Relaxed structures: MgCd2Zn3O6

One point defect at a time was put into MgCd2Zn3O6: Zn vacancy (site 1 of 2); Cd interstitial. The perfect cell has 36 atoms. Its lattice was held, and the atoms relaxed.

A neutral Zn vacancy (site 1 of 2) in MgCd2Zn3O6 (C2), 36-atom cell, spin-polarized, relaxed in PBE:
35
Lattice="-6.7704 -3.3854 0.0022 -0.0014 -6.7714 4.7702 -3.386 6.7691 4.768" pbc="T T T"
O -3.542 -1.691 1.11
O -6.633 -1.352 1.322
Cd -1.711 -1.698 2.34
Cd -1.69 1.674 2.333
Cd -5.004 -5.009 2.352
Mg -5.062 -1.661 2.414
Cd -5.178 1.653 2.403
O -1.725 -3.515 3.633
O -5.183 -6.735 3.728
O -5.079 -3.23 3.651
O -5.026 -0.128 3.691
O -1.717 -0.003 3.74
O -8.436 0.095 3.664
O -5.004 3.372 3.76
Zn -3.392 -3.375 4.746
Zn -6.86 -6.751 4.777
Zn -3.473 -6.784 4.763
Zn -6.759 -3.359 4.766
Zn -3.392 -0.062 4.828
Zn -6.738 0.033 4.752
Zn -3.309 3.282 4.788
Zn -6.736 3.389 4.783
O -3.458 -5.07 5.805
O -6.918 -5.033 5.833
O -6.776 -1.661 5.798
O -3.241 -1.753 5.921
O -3.501 1.615 5.916
O -6.6 1.71 5.858
O -3.353 4.835 5.92
Mg -8.439 -5.14 7.143
Mg -5.08 1.702 7.143
Cd -8.495 -1.747 7.218
Cd -5.027 -1.651 7.204
O -8.114 -3.571 8.24
O -5.443 0.148 8.256

A neutral Cd interstitial in MgCd2Zn3O6 (C2), 36-atom cell, relaxed in PBE:
37
Lattice="-6.7704 -3.3854 0.0022 -0.0014 -6.7714 4.7702 -3.386 6.7691 4.768" pbc="T T T"
O -3.558 -1.563 0.839
O -6.55 -1.872 1.136
Cd -1.771 -1.714 2
Mg -4.952 -1.517 2.228
Cd -5.08 -4.95 2.338
Cd -1.579 1.731 2.356
O -4.607 -3.057 3.355
O -5.165 -0.026 3.519
O -5.056 -6.731 3.609
O -1.535 -3.359 3.608
O -2.011 -0.086 3.557
O -5.072 3.432 3.683
O -8.496 0.02 3.761
Zn -3.338 -6.647 4.601
Zn -6.596 -7.083 4.724
Zn -3.285 -3.4 4.718
Cd -6.342 -3.036 4.718
Zn -1.342 -1.505 4.701
Zn -3.646 0.091 4.729
Zn -6.749 0.266 4.711
Zn -6.804 3.437 4.686
Zn -3.407 3.284 4.761
O -3.332 5.064 5.662
O -3.333 -5.026 5.766
O -3.115 -1.652 5.843
O -6.651 -1.26 5.927
O -3.555 1.671 5.898
O -6.606 1.867 5.878
O -7.067 -5.688 6.115
Cd -5.172 -4.973 6.979
Cd -8.437 -1.752 7.036
Mg -5.083 1.811 7.136
Cd -4.936 -1.562 7.212
Mg -8.533 -5.214 7.352
O -8.428 -3.536 8.323
O -4.996 0.289 8.392
Zn -10.08 -3.386 9.432
